Relaxed structures from a DFT study of interstitial Mn in HfO2 (P21/c)

They can include metastable forms and reference structures, such as a clean host or a free molecule. Learned potentials proposed many of the starting structures, and made any amorphous part.

A periodic cell (Hf48MnO96, atomic moments summing to 2.9 μB), relaxed in r2SCAN:
145
Lattice="-4.249 10.3634 -5.2171 -4.249 -10.3634 -5.2171 -6.8419 0 10.4537" pbc="T T T"
Hf -7.596 0.212 -8.906
O -8.68 -1.335 -7.703
O -6.876 -4.329 -7.004
O -6.86 0.863 -7.008
Hf -10.254 -0.216 -6.736
Hf -8.035 -2.807 -6.296
Hf -8.034 2.371 -6.286
O -6.314 -1.732 -6.011
O -6.314 3.454 -6.015
O -4.488 -9.117 -5.332
O -4.564 -3.98 -5.261
O -9.604 1.253 -5.323
O -4.492 1.252 -5.327
O -4.482 6.439 -5.332
O -9.12 -1.254 -5.092
O -7.316 -3.449 -4.392
O -7.294 1.72 -4.397
O -7.284 6.914 -4.398
Hf -5.577 -7.566 -4.127
Hf -10.688 -2.375 -4.127
Hf -5.611 -2.377 -4.088
Hf -5.569 2.801 -4.124
Hf -5.568 7.993 -4.127
Hf -8.467 -4.972 -3.686
Hf -3.379 -4.992 -3.655
Hf -8.475 0.22 -3.677
Hf -3.36 0.214 -3.678
Hf -8.443 5.388 -3.688
Hf -3.35 5.396 -3.69
O -6.743 -6.053 -3.409
O -11.862 -0.871 -3.4
O -6.763 -0.862 -3.391
O -6.731 4.307 -3.407
O -4.914 -9.031 -2.718
O -10.033 -3.844 -2.711
O -4.928 -3.846 -2.691
O -10.04 1.333 -2.713
O -4.926 1.328 -2.713
O -4.917 6.518 -2.724
O -4.446 -6.523 -2.475
O -9.553 -1.338 -2.479
O -4.448 -1.335 -2.481
O -9.555 3.844 -2.488
O -4.428 3.838 -2.488
O -7.718 -4.315 -1.813
O -2.617 -4.33 -1.779
O -12.839 0.862 -1.789
O -7.737 0.869 -1.775
O -2.61 0.863 -1.798
O -7.698 6.051 -1.79
Hf -6.009 -5.4 -1.507
Hf -11.119 -0.217 -1.509
Hf -6.013 -0.216 -1.497
Hf -5.992 4.968 -1.518
Hf -8.89 -2.821 -1.097
Hf -3.773 -2.802 -1.08
Hf -8.897 2.398 -1.082
Hf -3.791 2.366 -1.076
Hf -8.895 7.551 -1.086
O -7.189 -6.898 -0.786
O -12.278 -1.724 -0.78
O -7.164 -1.749 -0.806
O -2.047 -1.731 -0.81
O -2.071 3.442 -0.801
O -7.171 3.47 -0.806
O -7.178 8.642 -0.797
O -10.464 -3.93 -0.092
O -5.321 -3.937 -0.11
O -10.474 1.271 -0.106
O -5.366 1.269 -0.101
O -5.354 6.438 -0.108
O -10.478 6.452 -0.11
O -10.001 -6.457 0.128
O -4.873 -6.449 0.129
O -9.949 -1.25 0.148
O -4.815 -1.225 0.102
O -9.992 3.946 0.124
O -4.863 3.926 0.124
O -8.087 -3.599 0.744
O -8.162 -8.65 0.815
O -13.264 -3.466 0.828
O -13.266 1.717 0.826
O -3.046 1.721 0.815
O -8.186 1.816 0.822
O -8.161 6.91 0.814
Hf -6.443 -7.561 1.097
Hf -11.544 -2.388 1.111
Hf -6.352 -2.392 1.08
Hf -11.561 2.83 1.1
Hf -6.435 2.825 1.096
Hf -4.22 0.22 1.534
Hf -9.339 0.311 1.523
Hf -9.333 5.409 1.536
Hf -9.366 -5.028 1.553
O -7.527 -0.684 1.695
O -7.633 -6.085 1.837
O -12.716 -0.872 1.835
O -2.489 -0.861 1.806
O -12.737 4.308 1.838
O -7.605 4.337 1.814
Mn -8.629 -2.354 2.194
O -5.725 -3.882 2.501
O -10.922 1.369 2.52
O -5.78 1.354 2.512
O -10.901 6.522 2.508
O -10.946 -3.867 2.552
O -10.424 -6.535 2.744
O -5.268 -1.324 2.735
O -10.412 3.863 2.741
O -5.302 3.857 2.741
O -10.412 9.025 2.736
O -10.386 -1.316 2.754
O -8.589 -4.287 3.418
O -8.594 0.883 3.423
O -3.469 0.875 3.426
O -8.588 6.058 3.431
Hf -11.998 -5.413 3.723
Hf -6.874 -5.387 3.698
Hf -11.991 -0.213 3.717
Hf -6.865 -0.212 3.687
Hf -11.981 4.967 3.72
Hf -6.877 4.966 3.708
Hf -4.652 2.371 4.143
Hf -9.76 -7.999 4.155
Hf -9.775 2.382 4.153
Hf -9.757 7.558 4.155
Hf -9.87 -2.822 4.305
O -8.058 -6.89 4.434
O -8.099 -1.706 4.41
O -8.055 3.461 4.427
O -6.225 1.244 5.105
O -5.75 -1.262 5.335
O -10.845 -6.457 5.361
O -10.888 -1.258 5.388
O -10.849 3.925 5.355
O -10.834 9.107 5.355
O -9.03 1.715 6.04
O -9.026 -3.485 6.09
Hf -7.3 -2.376 6.313
Hf -7.317 2.789 6.316
Hf -5.085 0.209 6.748
O -8.481 -0.877 7.034
O -8.483 4.299 7.041
O -6.65 1.324 7.721
Hf -7.73 -0.221 8.927

A periodic cell (Hf24MnO48, atomic moments summing to 2.9 μB), relaxed in r2SCAN:
73
Lattice="5.9776 -5.1817 -5.2301 5.9776 5.1817 -5.2301 3.3847 0 10.4407" pbc="T T T"
O 8.408 0.738 -7.028
Hf 10.151 -0.252 -6.725
Hf 7.249 -2.789 -6.313
Hf 7.28 2.274 -6.349
O 8.996 -1.76 -6.028
O 10.839 1.209 -5.317
O 6.209 -1.283 -5.137
O 11.32 -1.285 -5.111
O 6.256 3.888 -5.121
O 8.026 -3.522 -4.442
O 8.039 1.693 -4.449
Hf 9.755 -2.414 -4.163
Hf 9.764 2.778 -4.183
Hf 6.879 0.18 -3.724
Hf 11.978 0.186 -3.704
Hf 6.74 -4.982 -3.538
O 8.6 -0.897 -3.442
O 5.331 1.319 -2.757
O 5.202 -3.829 -2.662
O 10.408 1.319 -2.742
O 5.846 -1.379 -2.544
O 10.904 -1.363 -2.509
O 5.738 3.819 -2.471
O 2.548 0.947 -1.872
O 7.598 -4.322 -1.772
O 7.614 0.838 -1.825
O 12.714 0.84 -1.809
Hf 4.308 -0.224 -1.564
Hf 9.328 -0.243 -1.546
Hf 14.444 -0.23 -1.547
Hf 6.408 -2.813 -1.067
Hf 6.46 2.353 -1.095
O 3.132 -1.943 -0.961
O 8.158 -1.748 -0.818
O 8.163 3.449 -0.819
Mn 2.126 -0.249 -0.324
O 9.969 1.23 -0.141
O 4.934 1.265 -0.138
O 5.401 -1.296 0.092
O 10.469 -1.284 0.093
O 7.173 -3.481 0.816
O 7.199 1.706 0.798
O 12.25 1.727 0.809
Hf 8.884 -2.396 1.064
Hf 8.904 2.791 1.067
Hf 5.996 0.199 1.494
Hf 11.113 0.179 1.493
O 2.524 -0.924 1.79
O 7.707 -0.89 1.781
O 12.845 -0.884 1.772
O 7.735 4.292 1.796
O 9.545 -3.878 2.493
O 4.411 1.303 2.473
O 9.532 1.31 2.467
O 10.002 -1.361 2.688
O 4.897 -1.347 2.693
O 10.068 3.827 2.714
O 6.727 0.845 3.392
Hf 3.351 -0.233 3.676
Hf 8.439 -0.247 3.672
Hf 5.555 -2.833 4.117
Hf 5.571 2.357 4.114
O 7.273 -1.748 4.395
O 7.31 3.425 4.401
O 9.042 -3.933 5.135
O 4.003 1.234 5.093
O 9.09 1.204 5.088
O 4.493 -1.267 5.313
O 6.309 1.714 6.001
Hf 8.007 -2.391 6.303
Hf 8.024 2.772 6.287
Hf 5.144 0.201 6.708
O 6.877 -0.845 6.991

A periodic cell (Hf48MnO96, atomic moments summing to 2.9 μB), relaxed in r2SCAN:
145
Lattice="-4.249 10.3634 -5.2171 -4.249 -10.3634 -5.2171 -6.8419 0 10.4537" pbc="T T T"
Hf -7.726 0.229 -8.736
O -8.737 -1.334 -7.668
O -6.869 -4.304 -7.021
O -6.874 0.894 -6.962
Hf -10.3 -0.213 -6.689
Hf -8.042 -2.805 -6.282
Hf -8.065 2.406 -6.256
O -6.325 -1.712 -6.019
O -6.33 3.467 -6.003
O -4.534 -9.09 -5.295
O -4.492 -3.914 -5.339
O -9.614 1.255 -5.294
O -4.494 1.252 -5.334
O -4.513 6.407 -5.325
O -9.132 -1.255 -5.087
O -7.293 -3.455 -4.403
O -7.3 1.742 -4.383
O -7.294 6.91 -4.398
Hf -5.59 -7.54 -4.121
Hf -10.695 -2.376 -4.103
Hf -5.571 -2.37 -4.13
Hf -5.573 2.808 -4.121
Hf -5.584 7.986 -4.126
Hf -8.474 -4.958 -3.68
Hf -3.352 -4.954 -3.688
Hf -8.455 0.212 -3.686
Hf -3.352 0.216 -3.689
Hf -8.469 5.403 -3.674
Hf -3.363 5.394 -3.692
O -6.753 -6.034 -3.407
O -6.728 -0.859 -3.415
O -11.843 -0.841 -3.413
O -6.748 4.32 -3.403
O -10.048 -3.86 -2.706
O -4.921 -3.838 -2.72
O -10.003 1.347 -2.713
O -4.916 1.336 -2.72
O -4.924 6.522 -2.717
O -5.008 -8.968 -2.645
O -4.435 -6.496 -2.481
O -9.492 -1.367 -2.506
O -4.425 -1.333 -2.488
O -4.439 3.849 -2.487
O -9.556 3.86 -2.476
O -7.726 -4.315 -1.791
O -2.608 -4.306 -1.8
O -7.717 0.858 -1.786
O -2.608 0.874 -1.796
O -12.787 0.982 -1.847
O -7.727 6.054 -1.785
Hf -6.01 -5.39 -1.515
Hf -11.023 -0.201 -1.523
Hf -6 -0.22 -1.515
Hf -6.001 4.973 -1.514
Hf -8.898 -2.812 -1.073
Hf -3.781 -2.803 -1.078
Hf -8.872 2.388 -1.077
Hf -3.785 2.378 -1.078
Hf -8.91 7.552 -1.065
O -12.209 -1.914 -0.922
O -7.178 -6.902 -0.794
O -7.165 -1.733 -0.801
O -2.058 -1.718 -0.791
O -7.162 3.469 -0.794
O -2.073 3.474 -0.802
O -7.199 8.634 -0.778
Mn -13.215 -0.228 -0.301
O -10.46 -3.945 -0.094
O -5.346 -3.923 -0.107
O -10.395 1.299 -0.107
O -5.35 1.255 -0.111
O -10.476 6.441 -0.101
O -5.359 6.444 -0.103
O -9.987 -6.448 0.137
O -4.88 -6.431 0.138
O -9.926 -1.275 0.121
O -4.862 -1.255 0.127
O -9.989 3.932 0.124
O -4.859 3.934 0.124
O -8.155 -8.637 0.806
O -13.274 -3.473 0.812
O -8.147 -3.469 0.82
O -13.274 1.693 0.815
O -8.127 1.723 0.823
O -3.059 1.737 0.824
O -8.171 6.903 0.837
Hf -6.444 -7.554 1.108
Hf -11.545 -2.372 1.07
Hf -6.438 -2.374 1.093
Hf -11.555 2.796 1.092
Hf -6.424 2.807 1.096
Hf -9.334 -4.961 1.538
Hf -9.328 0.222 1.522
Hf -4.221 0.218 1.533
Hf -9.332 5.376 1.53
O -7.622 -6.055 1.826
O -12.803 -0.895 1.823
O -7.609 -0.868 1.813
O -2.498 -0.856 1.816
O -12.739 4.3 1.826
O -7.605 4.305 1.806
O -10.905 -3.832 2.498
O -5.788 -3.844 2.507
O -10.916 1.32 2.5
O -5.789 1.335 2.506
O -10.909 6.505 2.505
O -10.433 -6.498 2.74
O -10.434 -1.324 2.723
O -5.304 -1.336 2.738
O -10.426 3.827 2.735
O -5.298 3.847 2.738
O -10.389 9.028 2.757
O -8.597 -4.306 3.43
O -8.597 0.863 3.424
O -3.505 0.858 3.44
O -8.624 5.957 3.435
Hf -11.998 -5.379 3.71
Hf -6.878 -5.393 3.709
Hf -11.985 -0.215 3.709
Hf -6.874 -0.214 3.702
Hf -11.995 4.944 3.711
Hf -6.871 4.95 3.708
Hf -9.77 -2.798 4.14
Hf -9.767 2.365 4.147
Hf -4.654 2.382 4.147
Hf -9.777 7.471 4.129
Hf -9.801 -7.93 4.161
O -8.066 -6.879 4.443
O -8.049 -1.718 4.427
O -8.04 3.437 4.427
O -6.22 1.254 5.12
O -10.847 -1.251 5.346
O -10.856 -6.421 5.355
O -5.74 -1.254 5.35
O -10.845 3.912 5.352
O -10.816 9.089 5.363
O -9.025 -3.451 6.038
O -9.023 1.716 6.042
Hf -7.307 -2.372 6.318
Hf -7.311 2.806 6.32
Hf -5.074 0.224 6.737
O -8.466 -0.865 7.048
O -8.487 4.313 7.037
O -6.65 1.339 7.742
Hf -7.732 -0.203 8.939

A periodic cell (Hf24MnO48, charge +4, net moment 3 μB), relaxed in HSE06:
73
Lattice="5.9776 -5.1817 -5.2301 5.9776 5.1817 -5.2301 3.3847 0 10.4407" pbc="T T T"
O 8.466 0.909 -6.999
Hf 10.119 -0.231 -6.699
Hf 7.284 2.402 -6.329
O 9 -1.769 -5.997
O 10.871 1.22 -5.298
O 6.25 -1.222 -5.169
O 11.334 -1.345 -5.128
O 6.342 4.033 -5.121
O 8.035 -3.568 -4.419
O 8.118 1.808 -4.436
Hf 9.827 -2.328 -4.08
Hf 9.903 2.712 -4.135
Hf 6.997 0.249 -3.775
Hf 12.037 0.181 -3.689
Hf 6.593 -4.953 -3.53
O 8.658 -0.853 -3.457
O 5.366 1.338 -2.711
O 10.456 1.319 -2.709
O 5.203 -3.802 -2.646
O 5.963 -1.41 -2.63
O 10.945 -1.33 -2.497
O 5.759 3.854 -2.487
O 7.601 -4.378 -1.815
Hf 4.552 -0.296 -1.796
O 7.625 0.832 -1.836
O 12.759 0.864 -1.822
O 2.499 0.79 -1.638
Hf 9.369 -0.217 -1.509
Hf 14.469 -0.194 -1.549
Hf 6.583 2.441 -1.14
Hf 6.517 -2.831 -1.042
O 8.236 3.436 -0.923
O 8.234 -1.77 -0.832
O 3.095 -1.509 -0.748
O 9.973 1.258 -0.112
O 5.473 -1.313 0.044
Mn 2.77 0.137 0.044
O 4.416 0.941 0.008
O 10.515 -1.249 0.108
O 7.037 1.728 0.722
O 7.233 -3.485 0.81
O 12.288 1.742 0.781
Hf 8.937 -2.371 1.076
Hf 8.912 2.782 1.07
Hf 11.131 0.232 1.507
O 2.672 -0.729 1.638
Hf 6.044 0.154 1.571
O 7.756 -0.856 1.795
O 12.865 -0.835 1.815
O 7.763 4.286 1.791
O 9.625 -3.837 2.511
O 4.455 1.359 2.538
O 9.542 1.36 2.489
O 4.896 -1.336 2.693
O 10.049 -1.3 2.692
O 10.071 3.851 2.701
O 6.757 0.874 3.416
Hf 8.479 -0.174 3.683
Hf 3.42 -0.138 3.709
Hf 5.588 -2.816 4.133
Hf 10.617 -2.695 4.094
Hf 5.607 2.4 4.157
O 7.299 -1.705 4.387
O 7.366 3.449 4.436
O 9.103 -3.883 5.139
O 4.052 1.25 5.131
O 9.175 1.311 5.109
O 4.484 -1.252 5.334
O 6.335 1.72 6.102
Hf 8.032 -2.389 6.22
Hf 8.01 2.805 6.296
Hf 5.129 0.174 6.735
O 6.904 -0.868 7.024

A periodic cell (Hf24MnO48, charge +3, net moment 4 μB), relaxed in HSE06:
73
Lattice="5.9776 -5.1817 -5.2301 5.9776 5.1817 -5.2301 3.3847 0 10.4407" pbc="T T T"
O 8.47 0.905 -7.012
Hf 10.126 -0.224 -6.696
Hf 7.251 -2.714 -6.336
Hf 7.286 2.387 -6.33
O 9.003 -1.747 -5.999
O 10.86 1.245 -5.304
O 6.252 -1.24 -5.161
O 11.345 -1.285 -5.103
O 6.25 3.97 -5.089
O 8.049 -3.548 -4.407
O 8.112 1.781 -4.443
Hf 9.84 -2.344 -4.107
Hf 9.878 2.722 -4.133
Hf 6.992 0.237 -3.778
Hf 12.038 0.192 -3.685
Hf 6.604 -4.98 -3.527
O 8.66 -0.86 -3.451
O 5.38 1.332 -2.779
O 5.209 -3.807 -2.651
O 10.451 1.315 -2.714
O 5.945 -1.399 -2.608
O 10.938 -1.344 -2.497
O 5.749 3.84 -2.457
O 7.585 -4.367 -1.801
Hf 4.55 -0.241 -1.75
O 7.608 0.824 -1.818
O 12.757 0.868 -1.81
O 2.556 0.823 -1.667
Hf 9.359 -0.218 -1.514
Hf 14.457 -0.207 -1.533
Hf 6.493 2.375 -1.078
Hf 6.503 -2.822 -1.044
O 8.195 3.437 -0.881
O 8.219 -1.763 -0.827
O 3.08 -1.555 -0.772
O 4.793 1.165 -0.119
O 9.992 1.258 -0.122
Mn 2.705 0.089 0.042
O 5.427 -1.289 0.05
O 10.499 -1.254 0.108
O 7.214 -3.468 0.818
O 7.157 1.742 0.788
O 12.295 1.741 0.785
Hf 8.931 -2.373 1.081
Hf 8.916 2.795 1.065
Hf 6.036 0.196 1.523
Hf 11.132 0.228 1.504
O 2.619 -0.78 1.678
O 7.749 -0.857 1.781
O 12.863 -0.842 1.812
O 7.776 4.313 1.801
O 9.626 -3.835 2.517
O 4.436 1.331 2.499
O 9.558 1.358 2.483
O 4.895 -1.341 2.691
O 10.05 -1.307 2.699
O 10.078 3.863 2.726
O 6.744 0.866 3.406
Hf 3.387 -0.182 3.704
Hf 8.468 -0.183 3.669
Hf 5.59 -2.808 4.131
Hf 5.59 2.378 4.148
O 7.309 -1.713 4.388
O 7.326 3.445 4.418
O 9.121 -3.907 5.147
O 4.025 1.239 5.119
O 9.166 1.284 5.082
O 4.505 -1.244 5.333
O 6.322 1.716 6.074
Hf 8.033 -2.383 6.236
Hf 8.012 2.807 6.286
Hf 5.146 0.182 6.748
O 6.921 -0.857 7.024

A periodic cell (Hf24MnO48, charge +2, net moment 3 μB), relaxed in HSE06:
73
Lattice="5.9776 -5.1817 -5.2301 5.9776 5.1817 -5.2301 3.3847 0 10.4407" pbc="T T T"
O 8.469 0.875 -7.015
Hf 10.156 -0.217 -6.714
Hf 7.262 -2.725 -6.326
Hf 7.283 2.359 -6.325
O 9.022 -1.748 -6.026
O 10.861 1.26 -5.315
O 6.254 -1.256 -5.144
O 11.353 -1.254 -5.113
O 6.231 3.933 -5.095
O 8.075 -3.523 -4.419
O 8.093 1.753 -4.432
Hf 9.832 -2.354 -4.133
Hf 9.854 2.729 -4.133
Hf 6.959 0.221 -3.745
Hf 12.033 0.199 -3.694
Hf 6.671 -4.97 -3.563
O 8.646 -0.869 -3.444
O 5.369 1.338 -2.758
O 5.23 -3.806 -2.665
O 10.451 1.316 -2.721
O 5.908 -1.373 -2.565
O 10.938 -1.345 -2.503
O 5.767 3.847 -2.47
O 7.601 -4.344 -1.801
O 7.629 0.845 -1.817
O 12.754 0.865 -1.805
Hf 4.467 -0.208 -1.667
O 2.543 0.822 -1.699
Hf 9.362 -0.221 -1.522
Hf 14.456 -0.213 -1.532
Hf 6.484 -2.808 -1.063
Hf 6.499 2.385 -1.083
O 8.208 3.456 -0.857
O 3.062 -1.652 -0.807
O 8.203 -1.746 -0.818
O 4.903 1.253 -0.132
O 10.003 1.259 -0.124
Mn 2.582 0.004 0.002
O 5.399 -1.262 0.072
O 10.497 -1.255 0.106
O 7.204 -3.456 0.816
O 7.201 1.742 0.798
O 12.297 1.748 0.799
Hf 8.927 -2.373 1.08
Hf 8.931 2.805 1.07
Hf 6.043 0.216 1.515
Hf 11.138 0.224 1.504
O 2.617 -0.818 1.701
O 7.746 -0.86 1.787
O 12.869 -0.843 1.801
O 7.775 4.321 1.8
O 9.614 -3.836 2.515
O 4.444 1.329 2.485
O 9.562 1.349 2.485
O 4.909 -1.342 2.697
O 10.048 -1.312 2.703
O 10.078 3.857 2.728
O 6.747 0.865 3.411
Hf 3.391 -0.185 3.699
Hf 8.467 -0.195 3.676
Hf 5.595 -2.805 4.133
Hf 5.59 2.381 4.142
O 7.317 -1.721 4.397
O 7.319 3.444 4.415
O 9.124 -3.916 5.14
O 4.021 1.245 5.11
O 9.147 1.258 5.095
O 4.522 -1.242 5.333
O 6.314 1.728 6.068
Hf 8.038 -2.37 6.274
Hf 8.022 2.801 6.295
Hf 5.153 0.189 6.744
O 6.921 -0.836 7.014

A periodic cell (Hf24MnO48, charge +1, net moment 2 μB), relaxed in HSE06:
73
Lattice="5.9776 -5.1817 -5.2301 5.9776 5.1817 -5.2301 3.3847 0 10.4407" pbc="T T T"
O 8.456 0.865 -7.026
Hf 10.158 -0.214 -6.722
Hf 7.275 -2.791 -6.303
Hf 7.275 2.354 -6.327
O 9.012 -1.735 -6.022
O 10.85 1.262 -5.323
O 6.238 -1.263 -5.148
O 11.347 -1.244 -5.115
O 6.185 3.901 -5.099
O 8.059 -3.486 -4.402
O 8.075 1.735 -4.447
Hf 9.815 2.789 -4.167
Hf 9.814 -2.354 -4.141
Hf 6.929 0.212 -3.746
Hf 12.009 0.217 -3.701
Hf 6.703 -4.983 -3.603
O 8.635 -0.861 -3.446
O 5.358 1.336 -2.767
O 5.226 -3.814 -2.676
O 10.433 1.34 -2.734
O 5.885 -1.372 -2.567
O 10.921 -1.341 -2.509
O 5.75 3.844 -2.473
O 7.59 -4.338 -1.801
O 7.619 0.849 -1.821
O 2.584 0.873 -1.766
O 12.735 0.866 -1.81
Hf 4.41 -0.202 -1.642
Hf 9.346 -0.216 -1.532
Hf 14.445 -0.217 -1.531
Hf 6.464 -2.804 -1.077
Hf 6.483 2.383 -1.092
O 3.049 -1.688 -0.83
O 8.198 -1.746 -0.825
O 8.193 3.459 -0.837
O 4.917 1.278 -0.14
O 9.987 1.256 -0.13
Mn 2.575 0.004 0.001
O 5.423 -1.269 0.064
O 10.485 -1.258 0.101
O 7.199 -3.46 0.809
O 7.199 1.737 0.797
O 12.277 1.741 0.793
Hf 8.919 -2.38 1.076
Hf 8.916 2.808 1.073
Hf 6.026 0.214 1.502
Hf 11.124 0.215 1.503
O 2.55 -0.875 1.759
O 7.738 -0.866 1.78
O 12.85 -0.853 1.795
O 7.753 4.318 1.802
O 9.593 -3.858 2.514
O 4.431 1.329 2.477
O 9.551 1.339 2.48
O 4.902 -1.325 2.686
O 10.039 -1.342 2.706
O 10.062 3.851 2.725
O 6.741 0.863 3.398
Hf 3.364 -0.194 3.688
Hf 8.462 -0.218 3.672
Hf 5.575 -2.804 4.125
Hf 5.576 2.37 4.128
O 7.295 -1.723 4.393
O 7.291 3.444 4.405
O 9.073 -3.914 5.136
O 4.006 1.243 5.105
O 9.128 1.243 5.084
O 4.508 -1.246 5.327
O 6.302 1.717 6.037
Hf 8.032 -2.378 6.277
Hf 8.009 2.796 6.294
Hf 5.151 0.191 6.744
O 6.9 -0.85 7.005

A periodic cell (Hf24MnO48, net moment 3 μB), relaxed in HSE06:
73
Lattice="5.9776 -5.1817 -5.2301 5.9776 5.1817 -5.2301 3.3847 0 10.4407" pbc="T T T"
O 8.462 0.87 -7.039
Hf 10.181 -0.21 -6.753
Hf 7.303 -2.82 -6.291
Hf 7.309 2.389 -6.315
O 9.022 -1.716 -6.024
O 10.856 1.257 -5.338
O 6.223 -1.245 -5.159
O 11.352 -1.234 -5.118
O 6.132 3.873 -5.109
O 8.073 1.726 -4.454
O 7.964 -3.282 -4.296
Hf 9.818 2.756 -4.16
Hf 9.786 -2.308 -4.126
Hf 6.916 0.216 -3.76
Hf 12.015 0.213 -3.704
O 8.66 -0.775 -3.445
O 5.361 1.326 -2.786
O 5.237 -3.835 -2.7
O 10.444 1.326 -2.726
O 5.899 -1.387 -2.584
O 10.911 -1.343 -2.504
O 5.747 3.825 -2.488
O 7.596 -4.353 -1.805
O 2.603 0.906 -1.828
O 7.608 0.864 -1.812
O 12.738 0.859 -1.817
Hf 4.36 -0.228 -1.717
Hf 9.332 -0.205 -1.525
Hf 14.453 -0.228 -1.528
Hf 6.467 -2.827 -1.11
Hf 6.444 2.379 -1.091
O 3.05 -1.684 -0.808
O 8.19 -1.746 -0.836
O 8.156 3.453 -0.796
O 4.848 1.275 -0.135
O 9.979 1.258 -0.126
O 5.388 -1.259 0.069
O 10.472 -1.261 0.104
Mn 2.96 0.222 0.243
O 7.193 -3.462 0.799
O 7.168 1.725 0.798
O 12.284 1.722 0.783
Hf 8.917 -2.385 1.079
Hf 8.901 2.795 1.078
Hf 0.798 0.184 1.542
Hf 6.013 0.2 1.508
Hf 11.119 0.213 1.51
O 7.739 -0.867 1.773
O 12.831 -0.869 1.791
O 7.745 4.304 1.808
O 2.563 -0.975 1.859
O 9.577 -3.868 2.504
O 4.403 1.314 2.468
O 9.547 1.331 2.477
O 10.038 -1.354 2.707
O 4.925 -1.34 2.706
O 10.059 3.85 2.716
O 6.731 0.853 3.397
Hf 3.353 -0.231 3.707
Hf 8.475 -0.219 3.674
Hf 5.589 -2.811 4.128
Hf 5.568 2.361 4.123
O 7.301 -1.734 4.377
O 7.263 3.448 4.398
O 9.052 -3.913 5.108
O 3.998 1.242 5.108
O 9.13 1.249 5.075
O 4.491 -1.26 5.329
O 6.303 1.701 6.005
Hf 8.064 -2.412 6.263
Hf 8.005 2.793 6.293
Hf 5.141 0.201 6.745
O 6.88 -0.889 6.962

A periodic cell (Hf24MnO48, charge -1, net moment 2 μB), relaxed in HSE06:
73
Lattice="5.9776 -5.1817 -5.2301 5.9776 5.1817 -5.2301 3.3847 0 10.4407" pbc="T T T"
O 8.431 0.795 -7.036
Hf 10.191 -0.205 -6.759
Hf 7.292 -2.797 -6.324
Hf 7.315 2.359 -6.325
O 9.033 -1.739 -6.049
O 10.879 1.243 -5.365
O 6.22 -1.235 -5.168
O 11.353 -1.227 -5.134
O 6.19 3.918 -5.127
O 8.038 1.751 -4.458
O 7.924 -3.291 -4.302
Hf 9.764 -2.267 -4.141
Hf 6.877 0.25 -3.739
Hf 11.996 0.246 -3.724
O 8.627 -0.752 -3.46
O 5.244 -3.842 -2.726
O 5.311 1.337 -2.747
O 10.453 1.365 -2.746
O 5.846 -1.366 -2.594
O 10.914 -1.309 -2.515
O 5.749 3.836 -2.498
O 7.595 -4.394 -1.81
O 2.501 0.851 -1.769
O 7.604 0.87 -1.82
O 12.746 0.878 -1.827
Hf 4.273 -0.26 -1.56
Hf 9.336 -0.183 -1.552
Hf 14.446 -0.228 -1.55
Hf 6.477 -2.816 -1.148
Hf 6.424 2.359 -1.078
O 3.118 -1.877 -0.961
O 8.245 -1.777 -0.892
O 8.149 3.437 -0.804
O 4.834 1.285 -0.125
O 9.979 1.254 -0.13
O 5.6 -1.348 -0.001
O 10.486 -1.259 0.093
O 7.228 -3.494 0.761
Mn 3.314 0.358 0.768
O 7.155 1.71 0.79
O 12.292 1.719 0.794
Hf 3.861 -2.301 0.976
Hf 8.907 -2.381 1.05
Hf 8.868 2.783 1.083
Hf 0.811 0.202 1.55
Hf 5.935 0.159 1.491
Hf 11.123 0.204 1.499
O 2.48 -1.001 1.836
O 7.725 -0.91 1.782
O 12.845 -0.865 1.768
O 7.724 4.303 1.799
O 9.558 -3.852 2.48
O 9.543 1.322 2.473
O 4.383 1.371 2.489
O 10.041 -1.353 2.696
O 10.036 3.84 2.716
O 4.932 -1.331 2.765
O 6.723 0.859 3.395
Hf 3.345 -0.251 3.722
Hf 8.446 -0.217 3.651
Hf 5.572 -2.815 4.127
Hf 5.566 2.365 4.114
O 7.291 -1.727 4.397
O 7.28 3.449 4.393
O 9.104 -3.928 5.079
O 4.016 1.22 5.099
O 9.092 1.254 5.079
O 4.47 -1.275 5.351
O 6.297 1.725 6.024
Hf 8.048 -2.363 6.274
Hf 8.025 2.792 6.287
Hf 5.143 0.199 6.754
O 6.862 -0.868 6.983

A periodic cell (Hf24MnO48, charge -2, net moment 1 μB), relaxed in HSE06:
73
Lattice="5.9776 -5.1817 -5.2301 5.9776 5.1817 -5.2301 3.3847 0 10.4407" pbc="T T T"
O 8.417 0.766 -7.035
Hf 10.198 -0.2 -6.77
Hf 7.298 -2.8 -6.327
Hf 7.305 2.341 -6.338
O 9.042 -1.737 -6.058
O 10.876 1.249 -5.37
O 6.226 -1.24 -5.157
O 11.36 -1.218 -5.136
O 6.198 3.901 -5.147
O 8.025 1.74 -4.471
O 7.949 -3.306 -4.339
Hf 9.778 -2.266 -4.142
Hf 6.861 0.249 -3.725
Hf 11.985 0.262 -3.724
O 8.609 -0.767 -3.453
O 5.237 -3.839 -2.73
O 5.302 1.339 -2.73
O 10.441 1.366 -2.748
O 5.822 -1.349 -2.579
O 10.918 -1.283 -2.51
O 5.74 3.829 -2.498
O 7.588 -4.375 -1.822
O 2.476 0.855 -1.8
O 7.605 0.874 -1.82
O 12.748 0.88 -1.829
Hf 9.337 -0.18 -1.558
Hf 14.449 -0.226 -1.553
Hf 4.208 -0.256 -1.5
Hf 6.462 -2.812 -1.159
Hf 6.431 2.368 -1.071
O 3.132 -1.947 -1.028
O 8.241 -1.774 -0.895
O 8.144 3.442 -0.793
O 9.976 1.249 -0.128
O 4.818 1.294 -0.102
O 5.597 -1.335 -0.003
O 10.486 -1.255 0.09
O 7.22 -3.483 0.757
O 7.16 1.708 0.791
O 12.293 1.713 0.807
Hf 3.837 -2.254 0.947
Hf 8.912 -2.392 1.041
Mn 3.358 0.392 0.953
Hf 8.867 2.806 1.06
Hf 0.827 0.187 1.529
Hf 5.938 0.154 1.51
Hf 11.12 0.201 1.499
O 7.738 -0.914 1.785
O 12.843 -0.868 1.761
O 7.714 4.308 1.802
O 2.433 -1.062 1.885
O 9.545 -3.856 2.472
O 9.542 1.323 2.47
O 4.436 1.424 2.515
O 10.048 -1.36 2.694
O 10.032 3.84 2.702
O 5.007 -1.367 2.764
O 6.744 0.858 3.41
Hf 3.361 -0.233 3.609
Hf 8.45 -0.231 3.655
Hf 5.568 -2.82 4.133
Hf 5.57 2.37 4.123
O 7.304 -1.739 4.402
O 7.283 3.455 4.397
O 9.109 -3.931 5.069
O 4.019 1.234 5.107
O 9.08 1.245 5.085
O 4.493 -1.283 5.333
O 6.303 1.728 6.023
Hf 8.042 -2.357 6.292
Hf 8.03 2.791 6.294
Hf 5.136 0.196 6.729
O 6.856 -0.861 6.977
